Relaxed structures: LiAlW2O8

One point defect at a time was put into LiAlW2O8: Al interstitial; W interstitial. The perfect cell has 24 atoms. Its lattice was held, and the atoms relaxed.

A neutral Al interstitial in LiAlW2O8 (P2), 24-atom cell, spin-polarized, relaxed in PBE (VASP):
25
Lattice="0 -4.8779 -4.588 0 -4.9192 4.5881 -5.6546 -0.0206 4.5881" pbc="T T T"
O -2.047 -5.665 -1.263
O -0.701 -3.13 -1.239
W -0.77 -4.709 -0.114
O -0.621 -6.496 1.032
O -4.963 -4.035 0.994
O -3.465 -6.629 1.209
O -1.853 -4.045 1.222
O -0.701 -1.768 1.239
O -3.453 -1.692 1.23
O -2.047 -9.031 1.264
Al -1.943 -7.296 2.096
Li -3.658 -4.909 2.294
Li -0.407 -4.909 2.294
Al -1.943 -2.522 2.493
O -3.453 -8.125 3.358
O -1.853 -5.773 3.366
O -3.465 -3.189 3.379
O -4.764 -0.734 3.484
O -4.963 -5.783 3.594
O -0.621 -3.321 3.556
W -4.637 -7.368 4.588
W -4.715 -2.47 4.588
W -0.77 -5.109 4.703
O -4.764 -4.206 5.692
Al -3.452 -4.929 6.882

A neutral W interstitial in LiAlW2O8 (P2), 24-atom cell, relaxed in PBE (VASP):
25
Lattice="0 -4.8779 -4.588 0 -4.9192 4.5881 -5.6546 -0.0206 4.5881" pbc="T T T"
O -2.005 -5.845 -1.257
O -0.785 -3.225 -1.291
W -0.748 -4.761 -0.029
O -5.019 -4.214 1.021
O -0.633 -6.565 1.083
O -2.046 -9.028 1.209
O -3.564 -6.737 1.186
O -1.943 -4.135 1.211
O -0.728 -1.874 1.201
O -3.429 -1.797 1.34
Al -2.008 -7.291 2.045
Li -4.969 -7.309 2.335
Li -3.666 -5.022 2.302
Al -1.98 -2.71 2.474
O -2.023 -5.895 3.341
O -3.529 -8.25 3.429
O -3.475 -3.327 3.374
O -4.882 -0.815 3.387
O -0.627 -3.411 3.548
O -4.969 -5.923 3.661
W -4.861 -2.618 4.438
W -0.806 -5.252 4.529
W -4.757 -7.493 4.793
O -4.803 -4.253 5.7
W -3.43 -4.989 6.912
